Relaxed structures: InAl2Sb3

Films of InAl2Sb3 with (11-20) faces were cut to different thicknesses. Each has the bulk's composition, and bare surfaces. Indices refer to the conventional cell of the ordered crystal (P3m1). On the cubic axes of the simpler crystal in which Al and In aren't told apart, (11-20) is of the type {110}. The in-plane lattice was held at the bulk's, and all atoms relaxed.

InAl2Sb3 (P3m1), relaxed in LDA (GPAW):
{"group": "P3m1", "cell": {"a": 4.389, "c": 10.744}, "sites": [["Al", "1b", "1/3", "2/3", 0.9961], ["Al", "1c", "2/3", "1/3", 0.6719], ["In", "1a", 0, 0, 0.3316], ["Sb", "1a", 0, 0, 0.0734], ["Sb", "1b", "1/3", "2/3", 0.7498], ["Sb", "1c", "2/3", "1/3", 0.4272]]}

The (11-20) surface of InAl2Sb3 (P3m1), 4.4 Å film, relaxed in LDA (GPAW):
12
Lattice="10.7449 0 0 0 7.6021 0 0 0 15.206" pbc="T T F"
Sb 6.014 1.081 6.091
Sb 2.563 3.613 6.284
Sb 9.792 6.095 6.268
Al 3.711 1.471 7.296
In 7.265 6.541 7.329
Al 0.203 4.004 7.367
Al 0.203 0.203 7.839
In 7.265 2.74 7.877
Al 3.711 5.272 7.91
Sb 9.792 2.294 8.938
Sb 2.563 7.414 8.922
Sb 6.014 4.882 9.115

The (11-20) surface of InAl2Sb3 (P3m1), 6.6 Å film, relaxed in LDA (GPAW):
18
Lattice="10.7449 0 0 0 7.6021 0 0 0 17.4121" pbc="T T F"
Sb 6.177 1.356 6.127
Sb 2.692 3.809 6.312
Sb 10.006 6.34 6.306
In 7.296 6.545 6.884
Al 3.707 1.477 6.996
Al 0.183 3.994 7.049
In 6.931 2.252 8.706
Sb 9.766 2.283 8.706
Al 3.336 4.815 8.706
Sb 6.002 4.891 8.706
Al 10.648 7.337 8.706
Sb 2.584 7.4 8.706
Al 3.707 1.477 10.416
Al 0.183 3.994 10.363
In 7.296 6.545 10.528
Sb 2.692 3.809 11.1
Sb 10.006 6.34 11.106
Sb 6.177 1.356 11.285

The (11-20) surface of InAl2Sb3 (P3m1), 8.8 Å film, relaxed in LDA (GPAW):
24
Lattice="10.7449 0 0 0 7.6021 0 0 0 19.6181" pbc="T T F"
Sb 6.147 1.329 6.044
Sb 2.713 3.816 6.311
Sb 10.001 6.343 6.294
In 7.326 6.619 6.994
Al 3.745 1.522 7.099
Al 0.246 4.065 7.165
In 7.041 2.371 8.489
Al 3.432 4.924 8.608
Al 10.684 7.439 8.608
Sb 9.833 2.369 8.792
Sb 6.072 4.954 8.789
Sb 2.602 7.463 8.791
Sb 6.072 1.153 10.829
Sb 2.602 3.662 10.827
Sb 9.833 6.17 10.826
Al 3.432 1.123 11.01
Al 10.684 3.638 11.01
In 7.041 6.172 11.129
Al 0.246 0.264 12.453
Al 3.745 5.323 12.519
In 7.326 2.818 12.625
Sb 2.713 0.015 13.307
Sb 10.001 2.542 13.324
Sb 6.147 5.131 13.574
